Relaxed structures: ScPdSb

Hydrostatic pressure was applied to ScPdSb. The atoms and the lattice relaxed at each pressure.

ScPdSb (F-43m), relaxed in optB88-vdW (CP2K):
{"group": "F-43m", "cell": {"a": 6.402}, "sites": [["Pd", "4c", 0.25, 0.25, 0.25], ["Sb", "4a", 0, 0, 0], ["Sc", "4b", 0, 0, 0.5]]}

ScPdSb (F-43m), at 1.5 GPa, relaxed in PBEsol (VASP):
{"group": "F-43m", "cell": {"a": 6.267}, "sites": [["Pd", "4c", 0.25, 0.25, 0.25], ["Sb", "4a", 0, 0, 0], ["Sc", "4b", 0, 0, 0.5]]}

ScPdSb (F-43m), at 1.5 GPa, relaxed in LDA (GPAW):
{"group": "F-43m", "cell": {"a": 6.204}, "sites": [["Pd", "4c", 0.25, 0.25, 0.25], ["Sb", "4a", 0, 0, 0], ["Sc", "4b", 0, 0, 0.5]]}

ScPdSb (F-43m), at 1.5 GPa, relaxed in optB88-vdW (CP2K):
{"group": "F-43m", "cell": {"a": 6.371}, "sites": [["Pd", "4c", 0.25, 0.25, 0.25], ["Sb", "4a", 0, 0, 0], ["Sc", "4b", 0, 0, 0.5]]}

ScPdSb (F-43m), at 3 GPa, relaxed in PBEsol (VASP):
{"group": "F-43m", "cell": {"a": 6.241}, "sites": [["Pd", "4c", 0.25, 0.25, 0.25], ["Sb", "4a", 0, 0, 0], ["Sc", "4b", 0, 0, 0.5]]}

ScPdSb (F-43m), at 3 GPa, relaxed in LDA (GPAW):
{"group": "F-43m", "cell": {"a": 6.18}, "sites": [["Pd", "4c", 0.25, 0.25, 0.25], ["Sb", "4a", 0, 0, 0], ["Sc", "4b", 0, 0, 0.5]]}

ScPdSb (F-43m), at 3 GPa, relaxed in optB88-vdW (CP2K):
{"group": "F-43m", "cell": {"a": 6.342}, "sites": [["Pd", "4c", 0.25, 0.25, 0.25], ["Sb", "4a", 0, 0, 0], ["Sc", "4b", 0, 0, 0.5]]}

ScPdSb (F-43m), at 6 GPa, relaxed in PBEsol (VASP):
{"group": "F-43m", "cell": {"a": 6.194}, "sites": [["Pd", "4c", 0.25, 0.25, 0.25], ["Sb", "4a", 0, 0, 0], ["Sc", "4b", 0, 0, 0.5]]}

ScPdSb (F-43m), at 6 GPa, relaxed in LDA (GPAW):
{"group": "F-43m", "cell": {"a": 6.136}, "sites": [["Pd", "4c", 0.25, 0.25, 0.25], ["Sb", "4a", 0, 0, 0], ["Sc", "4b", 0, 0, 0.5]]}

ScPdSb (F-43m), at 6 GPa, relaxed in optB88-vdW (CP2K):
{"group": "F-43m", "cell": {"a": 6.289}, "sites": [["Pd", "4c", 0.25, 0.25, 0.25], ["Sb", "4a", 0, 0, 0], ["Sc", "4b", 0, 0, 0.5]]}
